Relaxed structures: Sr2P2O7

Shear strain was applied to Sr2P2O7 between [001] and [010]. The strain is the decrease of the right angle between them, in hundredths of a radian. Indices refer to the conventional cell of the ordered crystal (C2/m). Only the atoms relaxed in the strained cells.

Sr2P2O7 (C2/m), relaxed in r2SCAN+D4:
{"group": "C2/m", "cell": {"a": 7.153, "b": 9.589, "c": 4.753, "beta": 99.63}, "sites": [["O", "2c", 0, 0, 0.5], ["O", "4i", 0.1544, 0.5, 0.2995], ["O", "8j", 0.2245, 0.1324, 0.248], ["P", "4i", 0.2093, 0, 0.4196], ["Sr", "4g", 0, 0.3058, 0]]}

Sr2P2O7 (C2/m), +1.12% shear strain between [001] and [010], relaxed in r2SCAN:
{"group": "P-1", "cell": {"a": 4.771, "b": 5.994, "c": 6.005, "alpha": 106.64, "beta": 96.28, "gamma": 95.25}, "sites": [["O", "1d", 0.5, 0, 0], ["O", "2i", 0.2466, 0.3568, 0.0941], ["O", "2i", 0.2486, 0.0893, 0.3544], ["O", "2i", 0.3011, 0.6566, 0.6528], ["P", "2i", 0.419, 0.2077, 0.2097], ["Sr", "2i", 0.0065, 0.3066, 0.6938]]}

Sr2P2O7 (C2/m), +1.12% shear strain between [001] and [010], relaxed in PBEsol:
{"group": "P-1", "cell": {"a": 4.765, "b": 5.974, "c": 5.985, "alpha": 106.6, "beta": 96.34, "gamma": 95.32}, "sites": [["O", "1d", 0.5, 0, 0], ["O", "2i", 0.2439, 0.3586, 0.0932], ["O", "2i", 0.2465, 0.0892, 0.3566], ["O", "2i", 0.3004, 0.6536, 0.6505], ["P", "2i", 0.4178, 0.209, 0.2107], ["Sr", "2i", 0.0055, 0.3067, 0.6935]]}

Sr2P2O7 (C2/m), +1.12% shear strain between [001] and [010], relaxed in r2SCAN+D4:
{"group": "P-1", "cell": {"a": 4.753, "b": 5.976, "c": 5.987, "alpha": 106.56, "beta": 96.25, "gamma": 95.23}, "sites": [["O", "1d", 0.5, 0, 0], ["O", "2i", 0.2471, 0.3582, 0.0948], ["O", "2i", 0.2488, 0.0894, 0.3554], ["O", "2i", 0.2995, 0.6566, 0.6523], ["P", "2i", 0.4196, 0.2081, 0.2104], ["Sr", "2i", 0.0072, 0.3061, 0.6945]]}

Sr2P2O7 (C2/m), +2.25% shear strain between [001] and [010], relaxed in r2SCAN:
{"group": "P-1", "cell": {"a": 4.771, "b": 5.989, "c": 6.011, "alpha": 106.65, "beta": 96.79, "gamma": 94.74}, "sites": [["O", "1d", 0.5, 0, 0], ["O", "2i", 0.2454, 0.358, 0.0964], ["O", "2i", 0.2495, 0.0869, 0.3531], ["O", "2i", 0.3012, 0.6585, 0.6509], ["P", "2i", 0.4189, 0.2066, 0.2107], ["Sr", "2i", 0.0129, 0.3067, 0.6941]]}

Sr2P2O7 (C2/m), +2.25% shear strain between [001] and [010], relaxed in PBEsol:
{"group": "P-1", "cell": {"a": 4.766, "b": 5.968, "c": 5.99, "alpha": 106.61, "beta": 96.86, "gamma": 94.8}, "sites": [["O", "1d", 0.5, 0, 0], ["O", "2i", 0.2425, 0.3596, 0.0952], ["O", "2i", 0.2476, 0.0872, 0.3555], ["O", "2i", 0.3005, 0.6551, 0.649], ["P", "2i", 0.4177, 0.2081, 0.2116], ["Sr", "2i", 0.011, 0.3068, 0.6936]]}

Sr2P2O7 (C2/m), +2.25% shear strain between [001] and [010], relaxed in r2SCAN+D4:
{"group": "P-1", "cell": {"a": 4.753, "b": 5.971, "c": 5.993, "alpha": 106.57, "beta": 96.77, "gamma": 94.71}, "sites": [["O", "1d", 0.5, 0, 0], ["O", "2i", 0.246, 0.3594, 0.0974], ["O", "2i", 0.2495, 0.0866, 0.354], ["O", "2i", 0.2996, 0.6587, 0.6502], ["P", "2i", 0.4194, 0.2069, 0.2114], ["Sr", "2i", 0.0143, 0.3063, 0.6948]]}

Sr2P2O7 (C2/m), +3.38% shear strain between [001] and [010], relaxed in r2SCAN:
{"group": "P-1", "cell": {"a": 4.771, "b": 5.984, "c": 6.016, "alpha": 106.65, "beta": 97.31, "gamma": 94.22}, "sites": [["O", "1d", 0.5, 0, 0], ["O", "2i", 0.2441, 0.359, 0.0986], ["O", "2i", 0.2503, 0.0844, 0.3517], ["O", "2i", 0.3014, 0.6604, 0.6491], ["P", "2i", 0.4187, 0.2056, 0.2116], ["Sr", "2i", 0.0192, 0.3069, 0.6943]]}

Sr2P2O7 (C2/m), +3.38% shear strain between [001] and [010], relaxed in PBEsol:
{"group": "P-1", "cell": {"a": 4.766, "b": 5.963, "c": 5.996, "alpha": 106.61, "beta": 97.37, "gamma": 94.28}, "sites": [["O", "1d", 0.5, 0, 0], ["O", "2i", 0.2411, 0.3605, 0.0971], ["O", "2i", 0.2486, 0.0851, 0.3543], ["O", "2i", 0.3006, 0.6567, 0.6475], ["P", "2i", 0.4175, 0.2071, 0.2124], ["Sr", "2i", 0.0166, 0.3069, 0.6937]]}

Sr2P2O7 (C2/m), +3.38% shear strain between [001] and [010], relaxed in r2SCAN+D4:
{"group": "P-1", "cell": {"a": 4.754, "b": 5.966, "c": 5.999, "alpha": 106.57, "beta": 97.29, "gamma": 94.2}, "sites": [["O", "1d", 0.5, 0, 0], ["O", "2i", 0.2447, 0.3605, 0.0997], ["O", "2i", 0.2502, 0.0839, 0.3525], ["O", "2i", 0.2998, 0.6607, 0.6482], ["P", "2i", 0.4192, 0.2058, 0.2124], ["Sr", "2i", 0.0211, 0.3065, 0.695]]}
